Relaxed structures: AlGaMgO4

One point defect at a time was put into AlGaMgO4: Ga vacancy; Al-on-Ga antisite. The perfect cell has 28 atoms. Its lattice was held, and the atoms relaxed.

A neutral Ga vacancy in AlGaMgO4 (R3m), 28-atom cell, spin-polarized, relaxed in PBE (VASP):
{"group": "R3m", "cell": {"a": 6.347, "c": 25.597}, "sites": [["Al", "3a", 0, 0, 0.9983], ["Al", "9b", 0.1701, 0.3402, 0.3308], ["Ga", "9b", 0.0048, 0.5024, 0.2168], ["Mg", "3a", 0, 0, 0.7797], ["Mg", "9b", 0.1704, 0.3407, 0.1128], ["O", "3a", 0, 0, 0.1144], ["O", "3a", 0, 0, 0.2992], ["O", "3a", 0, 0, 0.7015], ["O", "3a", 0, 0, 0.8827], ["O", "9b", 0.0053, 0.5026, 0.2964], ["O", "9b", 0.0132, 0.5066, 0.8778], ["O", "9b", 0.1669, 0.3338, 0.4689], ["O", "9b", 0.1694, 0.3388, 0.0329]]}

A neutral Al-on-Ga antisite in AlGaMgO4 (R3m), 28-atom cell, relaxed in PBE (VASP):
{"group": "R3m", "cell": {"a": 6.347, "c": 25.597}, "sites": [["Al", "3a", 0, 0, 0.2147], ["Al", "3a", 0, 0, 0.9964], ["Al", "9b", 0.0007, 0.5004, 0.9963], ["Ga", "9b", 0.0019, 0.501, 0.2148], ["Mg", "3a", 0, 0, 0.7779], ["Mg", "9b", 0.002, 0.501, 0.7777], ["O", "3a", 0, 0, 0.1381], ["O", "3a", 0, 0, 0.2928], ["O", "3a", 0, 0, 0.6997], ["O", "3a", 0, 0, 0.8811], ["O", "9b", 0.0003, 0.5001, 0.6994], ["O", "9b", 0.0014, 0.5007, 0.1358], ["O", "9b", 0.0015, 0.5007, 0.2942], ["O", "9b", 0.0104, 0.5052, 0.8815]]}
